Hexagonal YCo3AlSi from first principles

This crystal was modelled from YRu3AlSi (P-6m2; itself made from YRu3Si2 by substitution) by replacing Ru by Co.

We optimised the atoms and lattice with plane-wave PBEsol in VASP, keeping the symmetry. For comparison we relaxed it with the machine-learned potential SevenNet-l3i5, r2SCAN (our DFT code) and LDA (our DFT code).

Computing times, on virtual CPUs of a shared Intel Xeon (Granite Rapids) server
Method | k-points | One run
PBEsol (VASP) | 8×8×10 | not given
LDA (our DFT code) | 8×8×10 | 15 s on 1 CPU
r2SCAN (our DFT code) | 8×8×10 | 42 s on 1 CPU
SevenNet-l3i5 | n/a | under 1 s on 1 CPU
One run is the wall time to compute the 6-atom cell from scratch, at fixed geometry with those k-points, plus any analysis of its bands, orbitals and charges, which differs between methods.

The density of states is a broadened average over interpolated bands, and can be 20% or more from the value at the Fermi level itself. The properties listed below are for a state with no moment on Co.

The crystal is hexagonal (P-6m2). Its primitive cell in fractional coordinates:
a, b, c = 5.169, 5.169, 3.553 Å; α, β, γ = 90°, 90°, 120°
Al 0.3333 0.6667 0
Si 0.6667 0.3333 0
Y 0 0 0
Co 0.9914 0.4957 0.5
Co 0.5043 0.4957 0.5
Co 0.5043 0.0086 0.5

At 0 K, SevenNet-l3i5 finds no imaginary vibration in a supercell of 48 atoms.

Formation energy (eV/atom): PBEsol gives −0.594, SevenNet-l3i5 gives −0.606, r2SCAN gives −0.445, LDA gives −0.639
Volume per atom (Å³): PBEsol gives 13.70, SevenNet-l3i5 gives 14.37, r2SCAN gives 13.87, LDA gives 13.30
Bulk modulus (GPa): SevenNet-l3i5 gives 147
Density of states at E_F (states/eV per atom): PBEsol gives 0.72, r2SCAN gives 0.64, LDA gives 0.68

It has no band gap in PBEsol, and the states at the Fermi level are mainly Co d.